Trigonal Zn3Au3GaSb from first principles

Zn3Au3GaSb was modelled from Ag3Cu3GaSb (R3m; itself made from Cu3Sn by substitution) by replacing Cu by Au, then replacing Ag by Zn.

The geometry is from PBE (VASP, 450 eV cutoff) under symmetry constraints. Values from the machine-learned potential MACE-MPA-0 follow a separate relaxation.

Computing times, on virtual CPUs of a shared server
Method | k-points | One run
PBE (VASP) | 10×10×10 | 2.6 min on 4 CPUs
MACE-MPA-0 | n/a | under 1 s on 1 CPU
One run is the wall time to compute the 8-atom cell from scratch, at fixed geometry with those k-points, plus any analysis of its bands, orbitals and charges, which differs between methods.

An atom moved by 1.2 Å as the cell relaxed, so its bonds may not be those that it was built with. The cell's proportions changed by 31% as it relaxed. A machine-learned potential finds that this structure, once disturbed, distorts and gains at least 58 meV per atom. The density of states is a broadened average over interpolated bands, and can be 20% or more from the value at the Fermi level itself.

Property | Method and value
Formation energy (eV/atom) | PBE gives −0.054, MACE-MPA-0 gives −0.055
Volume per atom (Å³) | PBE gives 18.91, MACE-MPA-0 gives 18.98
Density of states at E_F (states/eV per atom) | PBE gives 0.32

It has no band gap in PBE.

At 0 K, MACE-MPA-0 finds it unstable against strain.

{"space_group": "R3m (No. 160, hexagonal axes)", "abc_angstrom": [4.319, 4.319, 28.088], "angles": [90, 90, 120], "sites": [["Au", "3a", 0, 0, 0.7213], ["Au", "3a", 0, 0, 0.2451], ["Au", "3a", 0, 0, 0.8262], ["Ga", "3a", 0, 0, 0.5307], ["Zn", "3a", 0, 0, 0.127], ["Zn", "3a", 0, 0, 0.4238], ["Zn", "3a", 0, 0, 0.6215], ["Sb", "3a", 0, 0, 0.0044]]}